Relaxed structures: Hf3Zr2S4Se6

In a sheet of Hf3Zr2S4Se6, one Hf atom in 6 (next to 6 Se) was replaced by Sb or Bi. All runs used one cell of 30 atoms, in which the atoms and the in-plane lattice relaxed.

A sheet of Hf3Zr2S4Se6, relaxed in r2SCAN:
30
Lattice="16.2882 -0.0008 0 -0.8589 7.4349 0 0 0 16.2639" pbc="T T F"
Se 10.708 1.238 6.487
Se 13.756 3.474 6.516
Se 10.278 4.955 6.487
Se 13.326 7.191 6.516
S 4.258 0.492 6.729
S 0.934 1.992 6.743
S 7.206 2.716 6.69
S 3.829 4.21 6.729
S 0.505 5.709 6.743
S 6.776 6.434 6.69
Zr 9.37 2.966 8.043
Zr 8.941 6.683 8.043
Zr 0.054 0.006 8.109
Hf 6.384 0.738 8.097
Hf 12.863 1.487 8.07
Hf 3.043 2.235 8.144
Zr -0.375 3.724 8.109
Hf 5.954 4.455 8.097
Hf 12.434 5.204 8.07
Hf 2.614 5.953 8.144
S 5.164 2.48 9.521
S 4.734 6.198 9.521
Se 11.561 3.22 9.618
Se 11.132 6.937 9.618
Se 2.197 0.254 9.738
Se 8.532 0.986 9.664
Se 14.981 1.732 9.675
Se 1.768 3.972 9.738
Se 8.102 4.704 9.664
Se 14.551 5.449 9.675

A sheet of Hf3Zr2S4Se6, relaxed in PBEsol:
30
Lattice="16.0118 -0.0023 0 -0.845 7.3192 0 0 0 16.2639" pbc="T T F"
Se 10.532 1.218 6.472
Se 13.52 3.418 6.501
Se 10.11 4.878 6.472
Se 13.098 7.077 6.501
S 4.183 0.484 6.713
S 0.909 1.959 6.728
S 7.088 2.674 6.674
S 3.76 4.143 6.713
S 0.487 5.619 6.728
S 6.665 6.333 6.674
Zr 9.214 2.92 8.04
Zr 8.792 6.579 8.04
Zr 0.049 0.006 8.106
Hf 6.279 0.726 8.095
Hf 12.644 1.462 8.075
Hf 2.988 2.2 8.14
Zr -0.374 3.665 8.106
Hf 5.856 4.386 8.095
Hf 12.222 5.122 8.075
Hf 2.565 5.859 8.14
S 5.081 2.442 9.536
S 4.658 6.101 9.536
Se 11.362 3.168 9.64
Se 10.94 6.828 9.64
Se 8.396 0.971 9.677
Se 14.727 1.703 9.695
Se 7.973 4.631 9.677
Se 14.305 5.363 9.695
Se 2.153 0.249 9.752
Se 1.731 3.909 9.752

A sheet of Hf3Zr2S4Se6, relaxed in HSE06:
30
Lattice="16.2563 0.0016 0 -0.8561 7.4109 0 0 0 16.2639" pbc="T T F"
Se 10.684 1.234 6.483
Se 13.733 3.465 6.51
Se 10.256 4.94 6.483
Se 13.305 7.17 6.51
S 4.251 0.491 6.723
S 0.923 1.984 6.742
S 7.201 2.71 6.688
S 3.823 4.197 6.723
S 0.495 5.689 6.742
S 6.773 6.415 6.688
Zr 9.355 2.96 8.044
Zr 8.927 6.666 8.044
Zr 0.051 0.006 8.108
Hf 6.375 0.737 8.097
Hf 12.838 1.484 8.071
Hf 3.033 2.228 8.142
Zr -0.377 3.712 8.108
Hf 5.947 4.442 8.097
Hf 12.409 5.19 8.071
Hf 2.605 5.934 8.142
S 5.154 2.473 9.525
S 4.726 6.179 9.525
Se 11.534 3.211 9.625
Se 11.106 6.916 9.625
Se 2.184 0.252 9.741
Se 8.524 0.985 9.666
Se 14.956 1.728 9.678
Se 1.756 3.958 9.741
Se 8.096 4.69 9.666
Se 14.528 5.434 9.678

A sheet of Hf3Zr2S4Se6, relaxed in HISS:
30
Lattice="16.2812 0.0038 0 -0.8565 7.4167 0 0 0 16.2639" pbc="T T F"
Se 10.699 1.237 6.497
Se 13.755 3.469 6.524
Se 10.271 4.945 6.497
Se 13.326 7.178 6.524
S 4.259 0.492 6.736
S 7.212 2.713 6.702
S 3.83 4.201 6.736
S 6.784 6.421 6.702
S 0.927 1.986 6.755
S 0.499 5.694 6.755
Zr 9.369 2.963 8.047
Zr 8.941 6.671 8.047
Zr 0.052 0.006 8.111
Hf 6.384 0.738 8.097
Hf 12.857 1.487 8.069
Hf 3.039 2.231 8.143
Zr -0.376 3.715 8.111
Hf 5.956 4.446 8.097
Hf 12.429 5.195 8.069
Hf 2.611 5.939 8.143
S 5.161 2.476 9.511
S 4.732 6.184 9.511
Se 11.553 3.215 9.61
Se 11.125 6.924 9.61
Se 2.19 0.253 9.727
Se 8.535 0.987 9.653
Se 14.979 1.732 9.664
Se 1.762 3.962 9.727
Se 8.107 4.695 9.653
Se 14.551 5.44 9.664

Sb substituting for Hf (next to 6 Se) in a sheet of Hf3Zr2S4Se6, 1 in 6, spin-polarized, relaxed in r2SCAN:
30
Lattice="16.3909 0.0036 0 -0.8623 7.4634 0 0 0 16.2639" pbc="T T F"
Se 10.717 1.238 6.435
Se 10.357 4.978 6.446
Se 13.889 3.537 6.53
Se 13.467 7.188 6.53
S 4.273 0.494 6.745
S 7.203 2.73 6.662
S 3.839 4.225 6.749
S 6.773 6.448 6.662
S 0.945 2 6.789
S 0.535 5.734 6.78
Zr 9.385 2.978 7.953
Zr 8.955 6.703 7.952
Hf 6.412 0.741 8.095
Sb 12.961 1.498 8.116
Hf 5.988 4.473 8.099
Hf 12.517 5.228 8.054
Zr 0.099 -0.001 8.167
Hf 3.072 2.247 8.154
Zr -0.338 3.755 8.167
Hf 2.642 5.976 8.166
S 5.205 2.488 9.519
S 4.78 6.229 9.521
Se 8.592 0.993 9.602
Se 11.567 3.287 9.604
Se 8.148 4.723 9.618
Se 11.148 6.902 9.604
Se 15.146 1.751 9.733
Se 14.637 5.473 9.694
Se 2.242 0.257 9.77
Se 1.812 3.993 9.771

Sb substituting for Hf (next to 6 Se) in a sheet of Hf3Zr2S4Se6, 1 in 6, spin-polarized, relaxed in PBEsol:
30
Lattice="16.1467 0.0062 0 -0.8483 7.342 0 0 0 16.2639" pbc="T T F"
Se 10.552 1.218 6.433
Se 10.208 4.899 6.438
Se 13.688 3.485 6.514
Se 13.272 7.072 6.515
S 4.211 0.486 6.727
S 7.096 2.688 6.653
S 3.782 4.158 6.733
S 6.672 6.343 6.652
S 0.933 1.969 6.756
S 0.537 5.643 6.75
Zr 9.245 2.93 7.96
Zr 8.823 6.596 7.959
Zr 0.099 0.001 8.136
Hf 6.313 0.728 8.095
Hf 3.03 2.214 8.148
Zr -0.333 3.694 8.136
Hf 5.903 4.403 8.099
Hf 12.337 5.146 8.054
Sb 12.771 1.476 8.15
Hf 2.6 5.878 8.166
S 5.127 2.447 9.537
S 4.713 6.13 9.539
Se 8.469 0.978 9.626
Se 11.366 3.259 9.634
Se 8.023 4.646 9.643
Se 10.959 6.762 9.635
Se 14.959 1.73 9.747
Se 14.424 5.388 9.696
Se 2.199 0.252 9.776
Se 1.778 3.927 9.778

Bi substituting for Hf (next to 6 Se) in a sheet of Hf3Zr2S4Se6, 1 in 6, spin-polarized, relaxed in r2SCAN:
30
Lattice="16.4743 0.0134 0 -0.8623 7.4613 0 0 0 16.2639" pbc="T T F"
Se 10.668 1.231 6.372
Se 10.426 4.985 6.437
Se 14.03 3.632 6.495
Se 13.625 7.126 6.497
S 4.293 0.499 6.743
S 7.229 2.735 6.656
S 3.852 4.223 6.75
S 6.799 6.446 6.653
S 0.952 2 6.805
S 0.559 5.737 6.812
Zr 9.427 2.976 7.937
Zr 9.001 6.711 7.937
Hf 6.429 0.739 8.077
Bi 13.033 1.506 8.108
Hf 6.015 4.479 8.08
Hf 12.593 5.236 8.056
Zr 0.107 0.011 8.189
Hf 3.103 2.253 8.164
Zr -0.331 3.746 8.186
Hf 2.658 5.974 8.179
S 5.234 2.486 9.515
S 4.817 6.236 9.515
Se 8.637 0.998 9.594
Se 11.543 3.365 9.633
Se 8.16 4.722 9.599
Se 11.143 6.817 9.634
Se 14.698 5.479 9.708
Se 2.275 0.257 9.78
Se 15.318 1.772 9.793
Se 1.846 4 9.783

Bi substituting for Hf (next to 6 Se) in a sheet of Hf3Zr2S4Se6, 1 in 6, spin-polarized, relaxed in PBEsol:
30
Lattice="16.1625 0.0029 0 -0.8506 7.3544 0 0 0 16.2639" pbc="T T F"
Se 10.452 1.205 6.383
Se 10.222 4.907 6.444
Se 13.764 3.577 6.473
Se 13.366 7.007 6.472
S 6.676 6.352 6.649
S 4.213 0.49 6.72
S 7.102 2.692 6.654
S 3.776 4.159 6.727
S 0.94 1.973 6.753
S 0.549 5.652 6.765
Zr 9.261 2.929 7.98
Zr 8.842 6.611 7.981
Zr 0.086 0.013 8.127
Hf 6.307 0.722 8.071
Bi 12.779 1.476 8.13
Zr -0.344 3.686 8.129
Hf 5.9 4.414 8.072
Hf 12.357 5.154 8.066
Hf 3.04 2.219 8.154
Hf 2.589 5.885 8.171
S 5.137 2.446 9.532
S 4.728 6.144 9.531
Se 8.47 0.979 9.642
Se 7.993 4.648 9.643
Se 11.293 3.324 9.68
Se 14.433 5.393 9.709
Se 10.9 6.69 9.682
Se 2.224 0.25 9.777
Se 15.081 1.742 9.791
Se 1.804 3.939 9.782
